Crystal record: Ca4Mn4Sn3Ge (I4mm)

This crystal was derived from SrMnSn (P4/nmm) by replacing 25% of the Sn by Ge in an ordered pattern, then replacing Sr by Ca.

PBEsol: plane-wave DFT (our DFT code), gave the structure
HSE06: hybrid DFT (our DFT code), relaxed for itself
MACE-MPA-0: machine-learned potential, relaxed for itself

Computing times, on virtual CPUs of a shared AMD EPYC server
Method | k-points | One run
PBEsol (our DFT code) | 5×5×5 | 2.5 min on 1 CPU
r2SCAN (our DFT code) | 5×5×5 | 2 min on 1 CPU
HSEsol (our DFT code) | 5×5×5 | 78 s on 16 CPUs
HSE06 (our DFT code) | 5×5×5 | 78 s on 16 CPUs
MACE-MPA-0 | n/a | under 1 s on 1 CPU
PBEsol+DMFT (w2dynamics) | 6×6×6 | not given
One run is the wall time to compute the 12-atom cell from scratch, at fixed geometry with those k-points, plus any analysis of its bands, orbitals and charges, which differs between methods. DMFT's k-points and times are for primitive cells, which can have fewer atoms, and one run covers its bands and all the iterations of its loop.

The formation energy's elemental references include antiferromagnetic fcc Mn. HSE06 tends to make a metal's bands too wide and its moments too large, so a GGA is often nearer to measurement. Bulk Ca4Mn4Sn3Ge was computed with parallel spins. At its relaxed geometry under PBEsol, the lower of two antiparallel starts ends about 200 meV per magnetic atom lower, so the moment, gap and stability given are not the ground state's.

{"space_group": "I4mm (No. 107)", "abc_angstrom": [6.199, 6.199, 14.236], "angles": [90, 90, 90], "sites": [["Mn", "8c", 0.2235, 0.2235, 0.2469], ["Ca", "2a", 0, 0, 0.9092], ["Ca", "2a", 0, 0, 0.4223], ["Ca", "4b", 0, 0.5, 0.0884], ["Ge", "2a", 0, 0, 0.1335], ["Sn", "2a", 0, 0, 0.6585], ["Sn", "4b", 0, 0.5, 0.3561]]}

Property | PBEsol | HSE06 | MACE-MPA-0
Formation energy (eV/atom) | −0.244 | n/a | −0.288
Spin moment per atom (μB) | 1.16 | 1.59 | n/a
Volume per atom (Å³) | 22.79 | n/a | 24.41
Bulk modulus (GPa) | 49 | n/a | 40

It has no band gap in PBEsol. It has none in HSEsol or HSE06 either. r2SCAN-L in the program VASP has no result, as it failed a test of convergence. Dynamical mean-field theory (PBEsol+DMFT in w2dynamics; U = 6 eV and J = 0.76 eV on Mn d) describes the paramagnet at 600 K. Such results depend on U and J. The paramagnet is a bad metal, in which d electrons of Mn scatter too strongly to form quasiparticles, so it has no mass enhancement. It has unscreened d moments of up to 3.4 μB.

At 0 K, PBEsol finds no imaginary vibration at the zone centre.